Relaxed structures: Pb5Sn3SSe7

One point defect at a time was put into Pb5Sn3SSe7: Pb-on-Se antisite (site 1 of 7); Se-on-Pb antisite (site 2 of 5); Sn interstitial. The perfect cell has 32 atoms. Its lattice was held, and the atoms relaxed.

Pb5Sn3SSe7 (Pm), relaxed in r2SCAN:
{"group": "Pm", "cell": {"a": 7.591, "b": 4.297, "c": 14.318, "beta": 100.75}, "sites": [["Pb", "1a", 0.2461, 0, 0.7512], ["Pb", "1a", 0.487, 0, 0.4949], ["Pb", "1a", 0.9893, 0, 0.0051], ["Pb", "1b", 0.7439, 0.5, 0.7533], ["Pb", "1b", 0.9931, 0.5, 0.4962], ["S", "1a", 0.1407, 0, 0.3656], ["Se", "1a", 0.3916, 0, 0.1247], ["Se", "1a", 0.635, 0, 0.8749], ["Se", "1a", 0.8867, 0, 0.6176], ["Se", "1b", 0.143, 0.5, 0.8797], ["Se", "1b", 0.3863, 0.5, 0.623], ["Se", "1b", 0.6321, 0.5, 0.3687], ["Se", "1b", 0.8826, 0.5, 0.1305], ["Sn", "1a", 0.7319, 0, 0.25], ["Sn", "1b", 0.2242, 0.5, 0.2578], ["Sn", "1b", 0.4866, 0.5, 0.0068]]}

Pb5Sn3SSe7 (Pm), relaxed in PBEsol:
{"group": "Pm", "cell": {"a": 7.371, "b": 4.251, "c": 14.119, "beta": 100.02}, "sites": [["Pb", "1a", 0.0026, 0, 0.0048], ["Pb", "1a", 0.2491, 0, 0.7502], ["Pb", "1a", 0.4926, 0, 0.4947], ["Pb", "1b", 0.0014, 0.5, 0.4931], ["Pb", "1b", 0.7504, 0.5, 0.7528], ["S", "1a", 0.1236, 0, 0.3655], ["Se", "1a", 0.3818, 0, 0.1295], ["Se", "1a", 0.6226, 0, 0.8794], ["Se", "1a", 0.8728, 0, 0.6186], ["Se", "1b", 0.1324, 0.5, 0.8785], ["Se", "1b", 0.3765, 0.5, 0.6228], ["Se", "1b", 0.6228, 0.5, 0.3682], ["Se", "1b", 0.8727, 0.5, 0.1292], ["Sn", "1a", 0.7566, 0, 0.2528], ["Sn", "1b", 0.2431, 0.5, 0.2533], ["Sn", "1b", 0.499, 0.5, 0.0065]]}

A neutral Pb-on-Se antisite (site 1 of 7) in Pb5Sn3SSe7 (Pm), 32-atom cell, relaxed in r2SCAN:
32
Lattice="0 -8.5949 0 7.5907 -4.2974 -0.0376 -2.6012 4.2974 14.0795" pbc="T T T"
Sn 3.972 -10.664 0.007
Sn 3.972 -6.526 0.007
Se 6.201 -10.719 1.692
Se 2.559 -8.595 1.734
Se 6.201 -6.47 1.692
Se 2.473 -4.297 1.743
Pb 5.034 -8.595 3.529
Pb 1.317 -6.422 3.496
Pb 5.061 -4.297 3.485
Pb 1.317 -2.173 3.496
Se 3.663 -6.442 5.278
Se 3.663 -2.153 5.278
Se -0.134 -4.297 5.377
Se -0.102 0 5.358
Pb 2.541 -8.595 7.072
Pb -1.26 -2.134 7.092
Pb -1.26 2.134 7.092
Pb 2.524 -4.297 7.153
S 4.971 -8.595 8.835
Se 1.116 -6.432 8.825
Se 1.116 -2.163 8.825
S 4.721 -4.297 8.95
Sn 4.039 -6.587 10.394
Sn 4.039 -2.008 10.394
Sn -0.062 0 10.444
Sn 0.128 -4.297 10.572
Se -1.376 -2.152 12.189
Pb 2.349 0 12.186
Se -1.376 2.152 12.189
Se 2.313 -4.297 12.435
Pb 5.004 -8.595 13.905
Pb -2.483 0 13.984

A neutral Pb-on-Se antisite (site 1 of 7) in Pb5Sn3SSe7 (Pm), 32-atom cell, relaxed in PBEsol:
32
Lattice="0 -8.5021 0 7.3707 -4.251 -0.0002 -2.4574 4.251 13.9035" pbc="T T T"
Se 6.081 -10.616 1.696
Se 2.514 -8.502 1.71
Se 6.081 -6.389 1.696
Se 2.479 -4.251 1.656
Pb 4.91 -8.502 3.496
Pb 1.232 -6.343 3.474
Pb 4.916 -4.251 3.48
Pb 1.232 -2.159 3.474
Se 3.643 -6.373 5.235
Se 3.643 -2.129 5.235
Se -0.035 -4.251 5.285
Se -0.015 0 5.281
Pb 2.502 -8.502 7.034
Pb 6.121 -6.355 7.049
Pb 6.121 -2.147 7.049
Pb 2.476 -4.251 7.052
Se 1.196 -6.376 8.746
Se 1.196 -2.126 8.746
S 4.915 -8.502 8.782
S 4.779 -4.251 8.763
Sn 3.863 -6.444 10.363
Sn 0.061 -4.251 10.409
Sn 3.863 -2.058 10.363
Sn -0.075 0 10.376
Se -1.209 -2.122 12.074
Pb 2.344 0 12.087
Se -1.209 2.122 12.074
Se 2.385 -4.251 12.158
Pb 4.913 -8.502 13.801
Pb -2.433 0 13.842
Sn 1.29 -6.3 13.887
Sn 1.29 -2.202 13.887

A neutral Se-on-Pb antisite (site 2 of 5) in Pb5Sn3SSe7 (Pm), 32-atom cell, relaxed in r2SCAN:
32
Lattice="0 -8.5949 0 7.5907 -4.2974 -0.0376 -2.6012 4.2974 14.0795" pbc="T T T"
Pb 7.496 -8.595 -0.024
Sn 3.796 -6.419 0
Pb 7.472 -4.297 -0.019
Sn 3.796 -2.176 0
Se 2.659 -4.297 1.446
Se 6.284 -10.711 1.63
Se 2.678 -8.595 1.622
Se 6.284 -6.479 1.63
Pb 4.934 -8.595 3.572
Pb 1.185 -6.505 3.582
Pb 4.942 -4.297 3.607
Pb 1.185 -2.09 3.582
Se -0.115 0 5.06
Se 3.733 -6.452 5.302
Se 0.082 -4.297 5.272
Se 3.733 -2.143 5.302
Pb 2.522 -4.297 6.966
Pb 6.227 -6.448 7.129
Pb 6.227 -2.147 7.129
Se 2.166 0 7.717
S 5.457 -8.595 8.827
Se 1.266 -6.618 8.801
S 5.188 -4.297 8.785
Se 1.266 -1.977 8.801
Sn -0.22 -4.297 10.535
Sn -0.33 0 10.541
Sn 3.741 -6.475 10.566
Sn 3.741 -2.12 10.566
Se 2.731 -4.297 12.066
Se -1.257 -2.237 12.132
Se -1.257 2.237 12.132
Se 2.606 0 12.179

A neutral Se-on-Pb antisite (site 2 of 5) in Pb5Sn3SSe7 (Pm), 32-atom cell, relaxed in PBEsol:
32
Lattice="0 -8.5021 0 7.3707 -4.251 -0.0002 -2.4574 4.251 13.9035" pbc="T T T"
Pb 7.303 -8.502 -0.001
Pb 7.323 -4.251 0.009
Se 2.511 -4.251 1.516
Se 2.531 -8.502 1.621
Se 6.094 -10.629 1.682
Se 6.094 -6.375 1.682
Pb 1.183 -6.423 3.509
Pb 1.183 -2.079 3.509
Pb 4.864 -8.502 3.559
Pb 4.776 -4.251 3.61
Se -0.151 0 5.091
Se 0.028 -4.251 5.241
Se 3.586 -6.475 5.334
Se 3.586 -2.027 5.334
Pb 2.52 -4.251 6.996
Pb 6.07 -6.379 7.057
Pb 6.07 -2.123 7.057
Se 2.262 0 7.358
Se 1.344 -6.565 8.627
Se 1.344 -1.937 8.627
S 4.964 -4.251 8.741
S 5.186 -8.502 8.887
Sn 3.753 -6.393 10.41
Sn -0.072 -4.251 10.36
Sn 3.753 -2.109 10.41
Sn -0.075 0 10.425
Se 2.57 -4.251 12.022
Se -1.118 -2.199 12.006
Se 2.485 0 12.042
Se -1.118 2.199 12.006
Sn 1.254 -6.388 13.863
Sn 1.254 -2.115 13.863

A neutral Sn interstitial in Pb5Sn3SSe7 (Pm), 32-atom cell, relaxed in r2SCAN:
33
Lattice="0 -8.5949 0 7.5907 -4.2974 -0.0376 -2.6012 4.2974 14.0795" pbc="T T T"
Sn 3.936 -6.446 0.028
Pb 0.011 -4.279 0.058
Pb 0.011 -0.019 0.058
Sn 3.776 -2.149 0.635
Se 6.272 -6.446 1.747
Se 6.217 -10.744 1.846
Se 2.574 -8.655 1.866
Se 2.574 -4.237 1.866
Pb 5.051 -8.571 3.632
Pb 5.051 -4.322 3.632
Pb 1.241 -2.149 3.627
Pb 1.23 -6.446 3.651
Se 3.678 -6.446 5.35
Se 3.742 -2.149 5.261
Se 0.002 -4.357 5.4
Se 0.002 0.059 5.4
Pb 6.268 -6.446 7.017
Pb 2.492 -4.3 7.102
Pb 6.266 -2.149 7.088
Pb 2.492 0.002 7.102
Se 1.181 -6.446 8.618
S 5.104 -8.431 8.891
S 5.104 -4.461 8.891
Se 1.063 -2.149 8.889
Sn 4.066 -6.446 10.311
Sn -0.259 -4.131 10.376
Sn -0.259 -0.166 10.376
Sn 3.767 -2.149 10.642
Sn 1.331 -6.446 11.751
Se -1.348 -2.149 12.149
Se 2.608 -3.999 12.416
Se 2.608 -0.298 12.416
Se -1.593 2.149 12.386

A neutral Sn interstitial in Pb5Sn3SSe7 (Pm), 32-atom cell, relaxed in PBEsol:
33
Lattice="0 -8.5021 0 7.3707 -4.251 -0.0002 -2.4574 4.251 13.9035" pbc="T T T"
Pb -0.001 -4.244 0.038
Pb -0.001 -0.007 0.038
Sn 3.72 -6.377 0.054
Sn 3.651 -2.126 0.662
Se 6.096 -10.628 1.84
Se 6.096 -6.377 1.754
Se 2.477 -8.51 1.857
Se 2.477 -4.244 1.857
Pb 4.94 -8.466 3.602
Pb 1.205 -6.377 3.642
Pb 4.94 -4.287 3.602
Pb 1.174 -2.126 3.586
Se 3.665 -2.126 5.215
Se 3.639 -6.377 5.301
Se 0.014 -4.288 5.357
Se 0.014 0.037 5.357
Pb 6.118 -6.377 7.004
Pb 2.491 -4.241 7.034
Pb 2.491 -0.01 7.034
Pb 6.085 -2.126 7.06
Se 1.212 -6.377 8.581
S 4.957 -8.401 8.798
S 4.957 -4.353 8.798
Se 1.157 -2.126 8.787
Sn 3.988 -6.377 10.224
Sn -0.163 -4.113 10.275
Sn -0.163 -0.138 10.275
Sn 3.728 -2.126 10.41
Sn 1.359 -6.377 11.666
Se -1.208 -2.126 12.069
Se 2.561 -3.939 12.241
Se 2.561 -0.312 12.241
Se -1.455 2.126 12.201
